Crystal record: MoWS3 (Pm)

MoWS3 was derived from Mo2S3 (P21/m) by replacing 50% of the Mo by W in an ordered pattern.

The geometry is from r2SCAN (VASP, 450 eV cutoff) under symmetry constraints. Values from PBEsol (VASP), the machine-learned potential SevenNet-l3i5 and SOGGA11 (VASP) follow a separate relaxation.

Computing times, on virtual CPUs of a shared Intel Xeon server
Method | k-points | One run
r2SCAN (VASP) | 6×11×4 | not given
r2SCAN (GPAW) | 6×11×4 | 4.1 min on 8 CPUs
PBEsol (VASP) | 6×11×4 | not given
SOGGA11 (VASP) | 6×11×4 | not given
LAK (VASP) | 6×11×4 | not given
SevenNet-l3i5 | n/a | under 1 s on 1 CPU
One run is the wall time to compute the 10-atom cell from scratch, at fixed geometry with those k-points, plus any analysis of its bands, orbitals and charges, which differs between methods.

The formation energy's elemental references include the S8 molecule. SOGGA11 is a GGA of the Minnesota family, which keeps the gradient expansion to second order and was otherwise fitted to molecules. The density of states is a broadened average over interpolated bands, and can be 20% or more from the value at the Fermi level itself.

The crystal is monoclinic (Pm). Its primitive cell in fractional coordinates:
a, b, c = 6.133, 3.222, 8.68 Å; α, β, γ = 90°, 102.82°, 90°
S 0.5061 0.75 0.3033
S 0.4992 0.25 0.6966
S 0.7216 0.75 0.0159
S 0.2759 0.25 0.988
S 0.9701 0.75 0.6534
S 0.0274 0.25 0.3376
W 0.1041 0.75 0.1213
W 0.6873 0.25 0.4888
Mo 0.8898 0.25 0.8828
Mo 0.3185 0.75 0.5124

At 0 K, SevenNet-l3i5 finds no imaginary vibration in a supercell of 80 atoms. Its r2SCAN energy of mixing from Mo2S3 and W2S3 in the P21/m structure is −8 meV/atom.

Formation energy (eV/atom): r2SCAN gives −0.719, PBEsol gives −0.726, SevenNet-l3i5 gives −0.632, SOGGA11 gives −0.601
Volume per atom (Å³): r2SCAN gives 16.72, PBEsol gives 15.95, SevenNet-l3i5 gives 16.67, SOGGA11 gives 16.10
Bulk modulus (GPa): SevenNet-l3i5 gives 95
Density of states within 0.4 eV of E_F (states/eV per atom): r2SCAN gives 0.36, PBEsol gives 0.39, SOGGA11 gives 0.38

It has no band gap in r2SCAN, and the states at the Fermi level are mainly Mo d and W d.